Relaxed structures: ZnCo2S4

Biaxial strain was applied to ZnCo2S4 in the (110) plane. Positive strain is tensile. Indices refer to the conventional cell of the ordered crystal (Fd-3m). The atoms and the rest of the lattice relaxed, so that the only stress is the imposed one.

ZnCo2S4 (Fd-3m), -1.2% biaxial strain in the (110) plane, relaxed in PBEsol (VASP):
{"group": "Imma", "cell": {"a": 6.625, "b": 6.772, "c": 9.37}, "sites": [["Co", "4b", 0, 0, 0.5], ["Co", "4d", 0.25, 0.25, 0.75], ["S", "8h", 0, 0.0326, 0.7352], ["S", "8i", 0.2176, 0.25, 0.5142], ["Zn", "4e", 0, 0.25, 0.1278]]}

ZnCo2S4 (Fd-3m), +1.2% biaxial strain in the (110) plane, relaxed in PBEsol (VASP):
{"group": "Imma", "cell": {"a": 6.643, "b": 6.786, "c": 9.597}, "sites": [["Co", "4b", 0, 0, 0.5], ["Co", "4c", 0.25, 0.25, 0.25], ["S", "8h", 0, 0.0313, 0.2676], ["S", "8i", 0.219, 0.25, 0.4831], ["Zn", "4e", 0, 0.25, 0.8726]]}

ZnCo2S4 (Fd-3m), +2.4% biaxial strain in the (110) plane, relaxed in PBEsol (VASP):
{"group": "Imma", "cell": {"a": 6.582, "b": 6.867, "c": 9.711}, "sites": [["Co", "4b", 0, 0, 0.5], ["Co", "4c", 0.25, 0.25, 0.25], ["S", "8h", 0, 0.0308, 0.2693], ["S", "8i", 0.2198, 0.25, 0.4822], ["Zn", "4e", 0, 0.25, 0.8702]]}

ZnCo2S4 (Fd-3m), +2.4% biaxial strain in the (110) plane, other dimensions held, relaxed in PBEsol (VASP):
{"group": "Imma", "cell": {"a": 6.706, "b": 6.867, "c": 9.711}, "sites": [["Co", "4b", 0, 0, 0.5], ["Co", "4d", 0.25, 0.25, 0.75], ["S", "8h", 0, 0.0324, 0.7318], ["S", "8i", 0.2179, 0.25, 0.5175], ["Zn", "4e", 0, 0.25, 0.1274]]}
